Relaxed structures: ThSiSe

One point defect at a time was put into ThSiSe: Se-on-Si antisite; Se vacancy. The perfect cell has 30 atoms. Its lattice was held, and the atoms relaxed.

ThSiSe (I4/mmm), relaxed in r2SCAN+D4:
{"group": "I4/mmm", "cell": {"a": 3.989, "c": 17.688}, "sites": [["Se", "4e", 0, 0, 0.3112], ["Si", "4c", 0, 0.5, 0], ["Th", "4e", 0, 0, 0.1303]]}

A neutral Se-on-Si antisite in ThSiSe (I4/mmm), 30-atom cell, relaxed in r2SCAN:
{"group": "C2/m", "cell": {"a": 12.659, "b": 17.739, "c": 8.952, "beta": 135.0}, "sites": [["Se", "2d", 0, 0.5, 0.5], ["Se", "4g", 0, 0.1875, 0], ["Se", "8j", 0.1013, 0.3135, 0.4062], ["Se", "8j", 0.1977, 0.19, 0.8002], ["Si", "2c", 0, 0, 0.5], ["Si", "4i", 0.0978, 0, 0.8897], ["Si", "4i", 0.1027, 0.5, 0.9315], ["Si", "4i", 0.1436, 0, 0.2183], ["Si", "4i", 0.1876, 0.5, 0.2792], ["Th", "4g", 0, 0.3648, 0], ["Th", "8j", 0.1024, 0.1289, 0.404], ["Th", "8j", 0.2013, 0.3737, 0.805]]}

A neutral Se-on-Si antisite in ThSiSe (I4/mmm), 30-atom cell, relaxed in PBEsol:
{"group": "C2/m", "cell": {"a": 12.507, "b": 17.479, "c": 8.844, "beta": 135.0}, "sites": [["Se", "2d", 0, 0.5, 0.5], ["Se", "4g", 0, 0.1874, 0], ["Se", "8j", 0.1002, 0.3127, 0.404], ["Se", "8j", 0.1991, 0.1907, 0.8015], ["Si", "2c", 0, 0, 0.5], ["Si", "4i", 0.0971, 0, 0.89], ["Si", "4i", 0.1081, 0.5, 0.9337], ["Si", "4i", 0.1617, 0, 0.2506], ["Si", "4i", 0.1927, 0.5, 0.2897], ["Th", "4g", 0, 0.3648, 0], ["Th", "8j", 0.1012, 0.1317, 0.4031], ["Th", "8j", 0.2014, 0.3719, 0.8038]]}

A neutral Se-on-Si antisite in ThSiSe (I4/mmm), 30-atom cell, relaxed in r2SCAN+D4:
{"group": "C2/m", "cell": {"a": 12.614, "b": 17.688, "c": 8.92, "beta": 135.0}, "sites": [["Se", "2d", 0, 0.5, 0.5], ["Se", "4g", 0, 0.1876, 0], ["Se", "8j", 0.1012, 0.3132, 0.4059], ["Se", "8j", 0.1978, 0.1903, 0.8003], ["Si", "2c", 0, 0, 0.5], ["Si", "4i", 0.0979, 0, 0.89], ["Si", "4i", 0.1029, 0.5, 0.9314], ["Si", "4i", 0.1456, 0, 0.2221], ["Si", "4i", 0.188, 0.5, 0.2803], ["Th", "4g", 0, 0.3647, 0], ["Th", "8j", 0.1023, 0.1291, 0.404], ["Th", "8j", 0.2013, 0.3735, 0.8049]]}

A neutral Se vacancy in ThSiSe (I4/mmm), 30-atom cell, relaxed in r2SCAN:
{"group": "I4", "cell": {"a": 8.952, "c": 17.739}, "sites": [["Se", "2a", 0, 0, 0.1113], ["Se", "8c", 0.0981, 0.2926, 0.6091], ["Se", "8c", 0.0997, 0.2997, 0.9887], ["Si", "4b", 0, 0.5, 0.3], ["Si", "8c", 0.1013, 0.8003, 0.3008], ["Si", "8c", 0.103, 0.7949, 0.8008], ["Th", "2a", 0, 0, 0.676], ["Th", "2a", 0, 0, 0.9292], ["Th", "8c", 0.0984, 0.3005, 0.1698], ["Th", "8c", 0.0989, 0.2999, 0.4295]]}

A neutral Se vacancy in ThSiSe (I4/mmm), 30-atom cell, relaxed in PBEsol:
{"group": "I4", "cell": {"a": 8.844, "c": 17.479}, "sites": [["Se", "2a", 0, 0, 0.1114], ["Se", "8c", 0.0987, 0.2938, 0.609], ["Se", "8c", 0.0994, 0.3004, 0.9889], ["Si", "4b", 0, 0.5, 0.3003], ["Si", "8c", 0.1009, 0.7999, 0.3006], ["Si", "8c", 0.1016, 0.7971, 0.8007], ["Th", "2a", 0, 0, 0.6726], ["Th", "2a", 0, 0, 0.9319], ["Th", "8c", 0.0986, 0.3006, 0.1683], ["Th", "8c", 0.0995, 0.2993, 0.4311]]}

A neutral Se vacancy in ThSiSe (I4/mmm), 30-atom cell, relaxed in r2SCAN+D4:
{"group": "I4", "cell": {"a": 8.92, "c": 17.688}, "sites": [["Se", "2a", 0, 0, 0.1111], ["Se", "8c", 0.098, 0.2924, 0.6089], ["Se", "8c", 0.0995, 0.2996, 0.9889], ["Si", "4b", 0, 0.5, 0.3001], ["Si", "8c", 0.1016, 0.8, 0.3007], ["Si", "8c", 0.1033, 0.7943, 0.8009], ["Th", "2a", 0, 0, 0.6761], ["Th", "2a", 0, 0, 0.9291], ["Th", "8c", 0.0982, 0.3005, 0.1696], ["Th", "8c", 0.0987, 0.2996, 0.4297]]}
